Relaxed structures: Y5Co2Cu

One point defect at a time was put into Y5Co2Cu: Cu-on-Co antisite; Cu vacancy; B interstitial. The perfect cell has 32 atoms. Its lattice was held, and the atoms relaxed.

Y5Co2Cu (Fmmm), relaxed in r2SCAN:
{"group": "Fmmm", "cell": {"a": 10.321, "b": 10.321, "c": 13.855}, "sites": [["Co", "8g", 0.108, 0, 0], ["Co", "8h", 0, 0.1079, 0.5], ["Cu", "8f", 0.25, 0.25, 0.25], ["Y", "8e", 0.25, 0.25, 0], ["Y", "16m", 0, 0.1752, 0.1399], ["Y", "16n", 0.1753, 0, 0.3601]]}

Y5Co2Cu (started in Fmmm), relaxed in PBEsol (doubtful: it relaxed to a cell whose proportions differ from the given one's by over 8%):
{"group": "I4/mcm", "cell": {"a": 7.236, "c": 13.47}, "sites": [["Co", "8h", 0.1135, 0.3865, 0], ["Cu", "4a", 0, 0, 0.25], ["Y", "4c", 0, 0, 0], ["Y", "16l", 0.1728, 0.3272, 0.3605]]}

A neutral Cu-on-Co antisite in Y5Co2Cu (Fmmm), 32-atom cell, relaxed in r2SCAN:
{"group": "Cmm2", "cell": {"a": 10.321, "b": 13.855, "c": 10.321}, "sites": [["Co", "2a", 0, 0, 0.6435], ["Co", "2a", 0, 0, 0.8607], ["Co", "2b", 0, 0.5, 0.3675], ["Co", "4d", 0.109, 0, 0.2503], ["Co", "4d", 0.1093, 0.5, 0.7502], ["Cu", "2b", 0, 0.5, 0.1309], ["Cu", "4c", 0.25, 0.25, 0.0014], ["Cu", "4c", 0.25, 0.25, 0.5001], ["Y", "4d", 0.2453, 0, 0.9984], ["Y", "4d", 0.2474, 0, 0.5009], ["Y", "4e", 0, 0.14, 0.4252], ["Y", "4e", 0, 0.142, 0.078], ["Y", "4e", 0, 0.357, 0.9148], ["Y", "4e", 0, 0.3605, 0.5736], ["Y", "8f", 0.1738, 0.1404, 0.7492], ["Y", "8f", 0.1742, 0.3601, 0.2537]]}

A neutral Cu-on-Co antisite in Y5Co2Cu (Fmmm), 32-atom cell, relaxed in PBEsol (doubtful: it relaxed to a cell whose proportions differ from the given one's by over 8%):
{"group": "Cmm2", "cell": {"a": 10.233, "b": 13.47, "c": 10.233}, "sites": [["Co", "2a", 0, 0, 0.6365], ["Co", "2a", 0, 0, 0.8673], ["Co", "2b", 0, 0.5, 0.3701], ["Co", "4d", 0.116, 0, 0.2501], ["Co", "4d", 0.1169, 0.5, 0.7504], ["Cu", "2b", 0, 0.5, 0.1275], ["Cu", "4c", 0.25, 0.25, 0.0012], ["Cu", "4c", 0.25, 0.25, 0.5], ["Y", "4d", 0.2448, 0, 0.998], ["Y", "4d", 0.248, 0, 0.5015], ["Y", "4e", 0, 0.1389, 0.4227], ["Y", "4e", 0, 0.1416, 0.0803], ["Y", "4e", 0, 0.3581, 0.9121], ["Y", "4e", 0, 0.3608, 0.5766], ["Y", "8f", 0.1714, 0.1401, 0.7491], ["Y", "8f", 0.1731, 0.3609, 0.254]]}

A neutral Cu vacancy in Y5Co2Cu (Fmmm), 32-atom cell, relaxed in r2SCAN:
{"group": "C222", "cell": {"a": 10.321, "b": 13.855, "c": 10.321}, "sites": [["Co", "4k", 0.25, 0.25, 0.6443], ["Co", "4k", 0.25, 0.25, 0.8631], ["Co", "8l", 0.1404, 0.251, 0.2472], ["Cu", "2a", 0, 0, 0], ["Cu", "2c", 0, 0.5, 0.5], ["Cu", "2d", 0, 0, 0.5], ["Y", "4g", 0, 0.2383, 0], ["Y", "4h", 0, 0.2447, 0.5], ["Y", "8l", 0.074, 0.3857, 0.7474], ["Y", "8l", 0.0814, 0.1072, 0.7486], ["Y", "8l", 0.246, 0.3885, 0.0772], ["Y", "8l", 0.2465, 0.3897, 0.4225]]}

A neutral Cu vacancy in Y5Co2Cu (Fmmm), 32-atom cell, relaxed in PBEsol (doubtful: it relaxed to a cell whose proportions differ from the given one's by over 8%):
{"group": "C222", "cell": {"a": 10.233, "b": 13.47, "c": 10.233}, "sites": [["Co", "4k", 0.25, 0.25, 0.6288], ["Co", "4k", 0.25, 0.25, 0.8776], ["Co", "8l", 0.1265, 0.2504, 0.2482], ["Cu", "2a", 0, 0, 0], ["Cu", "2c", 0, 0.5, 0.5], ["Cu", "2d", 0, 0, 0.5], ["Y", "4g", 0, 0.242, 0], ["Y", "4h", 0, 0.2486, 0.5], ["Y", "8l", 0.0819, 0.3859, 0.7486], ["Y", "8l", 0.0836, 0.1105, 0.7488], ["Y", "8l", 0.2486, 0.3875, 0.0836], ["Y", "8l", 0.2489, 0.3882, 0.4185]]}

A neutral B interstitial in Y5Co2Cu (Fmmm), 32-atom cell, relaxed in r2SCAN:
33
Lattice="-3.6491 3.6491 6.9277 3.6491 -3.6491 6.9277 7.2982 7.2982 0" pbc="T T T"
Y -0.048 0.096 0.313
Y 3.553 3.697 0.313
Y 2.345 1.304 2.162
Y 4.838 6.109 2.243
Cu 3.694 3.703 3.589
Cu 7.244 7.253 3.589
Y 6.562 4.385 4.53
Y 2.452 -1.338 5.008
Y 4.988 1.197 5.008
Y 2.193 6.108 5.102
Co 4.843 6.105 5.113
Y 4.839 8.755 5.102
Y 1.234 2.415 5.168
Y 3.966 3.875 6.638
Y 7.072 6.982 6.638
Co 2.848 0.801 6.89
B 4.285 6.662 6.885
Co 4.405 -0.756 6.978
Co -0.866 2.951 7.029
Co 0.698 4.515 7.029
Co 6.54 2.861 7.096
Co 8.087 4.407 7.096
Co 2.886 8.062 7.102
Y 1.313 2.336 8.714
Y 2.386 5.887 8.76
Y 5.06 8.561 8.76
Y 2.202 -1.128 8.882
Y 4.777 1.447 8.882
Y 5.938 5.009 9.034
Cu 3.627 3.735 10.446
Cu 7.212 7.32 10.446
Y 2.282 1.367 12.045
Y 5.092 5.855 12.169

A neutral B interstitial in Y5Co2Cu (Fmmm), 32-atom cell, relaxed in PBEsol (doubtful: it relaxed to a cell whose proportions differ from the given one's by over 8%):
33
Lattice="-3.6179 3.6179 6.7348 3.6179 -3.6179 6.7348 7.2358 7.2358 0" pbc="T T T"
Y -0.047 0.074 0.317
Y 3.544 3.665 0.317
Y 2.365 1.253 2.073
Y 4.758 6.096 2.17
Cu 3.66 3.687 3.468
Cu 7.167 7.193 3.468
Y 6.494 4.36 4.398
Y 2.441 -1.316 4.899
Y 4.934 1.177 4.899
Y 1.202 2.416 4.963
Co 4.814 6.039 4.961
Y 2.185 6.099 4.964
Y 4.755 8.669 4.964
Y 3.873 3.829 6.45
Y 7.025 6.981 6.45
Co 2.793 0.825 6.691
B 4.27 6.584 6.748
Co 4.414 -0.796 6.835
Co -0.857 2.862 6.813
Co 0.756 4.475 6.813
Co 6.45 2.814 6.867
Co 8.04 4.404 6.867
Co 2.832 8.021 6.953
Y 1.299 2.319 8.481
Y 2.391 5.842 8.542
Y 5.011 8.463 8.542
Y 2.213 -1.113 8.64
Y 4.731 1.405 8.64
Y 5.876 4.978 8.714
Cu 3.59 3.686 10.165
Cu 7.167 7.264 10.165
Y 2.281 1.337 11.726
Y 5.024 5.83 11.819
